Relaxed structures: Co2FeAl

The amount of Li in Co2FeAl was varied, by putting it in place of one Co atom in cells of 32, 16 and 8 atoms. In each cell the atoms and the lattice relaxed.

Co2FeAl (Fm-3m), spin-polarized, relaxed in LAK (VASP):
{"group": "Fm-3m", "cell": {"a": 5.748}, "sites": [["Al", "4b", 0, 0, 0.5], ["Co", "8c", 0.25, 0.25, 0.25], ["Fe", "4a", 0, 0, 0]]}

Li substituting for Co in Co2FeAl (Fm-3m), 6.25% Li, spin-polarized, relaxed in r2SCAN (VASP):
{"group": "F-43m", "cell": {"a": 11.34}, "sites": [["Al", "16e", 0.1246, 0.1246, 0.3754], ["Al", "16e", 0.1261, 0.1261, 0.8739], ["Co", "4b", 0, 0, 0.5], ["Co", "4c", 0.25, 0.25, 0.25], ["Co", "4d", 0.25, 0.25, 0.75], ["Co", "24f", 0, 0, 0.2497], ["Co", "24g", 0.0001, 0.25, 0.75], ["Fe", "16e", 0.1249, 0.1249, 0.6249], ["Fe", "16e", 0.1264, 0.1264, 0.1264], ["Li", "4a", 0, 0, 0]]}

Li substituting for Co in Co2FeAl (Fm-3m), 6.25% Li, spin-polarized, relaxed in PBEsol (VASP):
{"group": "F-43m", "cell": {"a": 11.258}, "sites": [["Al", "16e", 0.1248, 0.1248, 0.3752], ["Al", "16e", 0.1253, 0.1253, 0.8747], ["Co", "4b", 0, 0, 0.5], ["Co", "4c", 0.25, 0.25, 0.25], ["Co", "4d", 0.25, 0.25, 0.75], ["Co", "24f", 0, 0, 0.2502], ["Co", "24g", 0, 0.25, 0.25], ["Fe", "16e", 0.1249, 0.1249, 0.6249], ["Fe", "16e", 0.1255, 0.1255, 0.1255], ["Li", "4a", 0, 0, 0]]}

Li substituting for Co in Co2FeAl (Fm-3m), 12.5% Li, spin-polarized, relaxed in r2SCAN (VASP):
{"group": "P-43m", "cell": {"a": 5.68}, "sites": [["Al", "4e", 0.2487, 0.2487, 0.2487], ["Co", "1a", 0, 0, 0], ["Co", "3c", 0, 0.5, 0.5], ["Co", "3d", 0, 0, 0.5], ["Fe", "4e", 0.2475, 0.2475, 0.7525], ["Li", "1b", 0.5, 0.5, 0.5]]}

Li substituting for Co in Co2FeAl (Fm-3m), 12.5% Li, spin-polarized, relaxed in PBEsol (VASP):
{"group": "P-43m", "cell": {"a": 5.632}, "sites": [["Al", "4e", 0.2494, 0.2494, 0.2494], ["Co", "1a", 0, 0, 0], ["Co", "3c", 0, 0.5, 0.5], ["Co", "3d", 0, 0, 0.5], ["Fe", "4e", 0.2491, 0.2491, 0.7509], ["Li", "1b", 0.5, 0.5, 0.5]]}

Li substituting for Co in Co2FeAl (Fm-3m), 25% Li, spin-polarized, relaxed in r2SCAN (VASP):
8
Lattice="2.8406 0 2.8406 2.8406 0 -2.8406 0 5.7262 0" pbc="T T T"
Co 1.42 1.432 -1.42
Co 1.42 4.295 -1.42
Al 0 2.875 0
Fe 2.841 2.894 0
Fe 0 5.695 0
Al 2.841 5.715 0
Li 1.42 1.432 1.42
Co 1.42 4.295 1.42

Li substituting for Co in Co2FeAl (Fm-3m), 25% Li, spin-polarized, relaxed in PBEsol (VASP):
8
Lattice="2.8265 0 2.8265 2.8265 0 -2.8265 0 5.6153 0" pbc="T T T"
Co 1.413 1.404 -1.413
Co 1.413 4.211 -1.413
Al 2.827 0 0
Al 0 2.808 0
Fe 2.827 2.821 0
Fe 0 5.602 0
Li 1.413 1.404 1.413
Co 1.413 4.211 1.413

Li substituting for Co in Co2FeAl (Fm-3m), 25% Li, spin-polarized, relaxed in LAK (VASP):
8
Lattice="2.9041 0 2.9041 2.9041 0 -2.9041 0 5.8248 0" pbc="T T T"
Co 1.452 1.456 -1.452
Co 1.452 4.369 -1.452
Al 0 2.926 0
Fe 2.904 2.964 0
Fe 0 5.773 0
Al 2.904 5.811 0
Li 1.452 1.456 1.452
Co 1.452 4.369 1.452
